Computed properties of In3As2Sb (Immm)

The starting structure is that of InAs (Fm-3m), with 1/3 of the As replaced by Sb in one ordered arrangement.

How was it computed?
Structure relaxed by r2SCAN in our DFT code. Relaxed separately: the hybrid HSE06 (our DFT code), PBEsol (VASP) and the machine-learned potential PET-OMAD-S.

Computing times, on virtual CPUs of a shared AMD EPYC server
Method | k-points | One run
r2SCAN (our DFT code) | 10×10×10 | 2.2 min on 1 CPU
r2SCAN (GPAW) | 10×10×10 | not given
PBEsol (VASP) | 10×10×10 | not given
r2SCAN+SOC (our DFT code) | 10×10×10 | 81 s on 4 CPUs
TASK (VASP) | 10×10×10 | not given
HSE06 (our DFT code) | 8×8×8 | 66 s on 8 CPUs
HISS (our DFT code) | 8×8×8 | 69 s on 8 CPUs
PET-OMAD-S | n/a | under 1 s on 1 CPU
One run is the wall time to compute the 6-atom cell from scratch, at fixed geometry with those k-points, plus any analysis of its bands, orbitals and charges, which differs between methods.

A machine-learned potential finds that this structure, once disturbed, distorts and gains at least 9 meV per atom. HSE06 tends to make a metal's bands too wide and its moments too large, so a GGA is often nearer to measurement. The density of states is a broadened average over interpolated bands, and can be 20% or more from the value at the Fermi level itself.

Where are the atoms?
data_In3As2Sb
_symmetry_space_group_name_H-M 'Immm'
_symmetry_Int_Tables_number 71
_cell_length_a 4.032
_cell_length_b 5.851
_cell_length_c 12.584
_cell_angle_alpha 90
_cell_angle_beta 90
_cell_angle_gamma 90
loop_
_atom_site_label
_atom_site_fract_x
_atom_site_fract_y
_atom_site_fract_z
As1 0 0 0.1643
In1 0 0.5 0.1834
In2 0.5 0 0
Sb1 0 0 0.5

What does the calculation predict?
Formation energy (eV/atom): r2SCAN gives −0.108, HSE06 gives −0.044, PBEsol gives −0.028, PET-OMAD-S gives −0.030
Volume per atom (Å³): r2SCAN gives 24.74, HSE06 gives 24.61, PBEsol gives 24.25, PET-OMAD-S gives 24.21
Bulk modulus (GPa): PET-OMAD-S gives 60
Density of states at E_F (states/eV per atom): r2SCAN gives 0.51, HSE06 gives 0.46, PBEsol gives 0.53
Highest phonon at Γ (cm⁻¹): HSE06 gives 165, PET-OMAD-S gives 165

It has no band gap in r2SCAN, and the states at the Fermi level are mainly As p and Sb p. It has none in HSE06 or HISS either.

What is known of its stability?
At 0 K, HSE06 finds no imaginary vibration at the zone centre.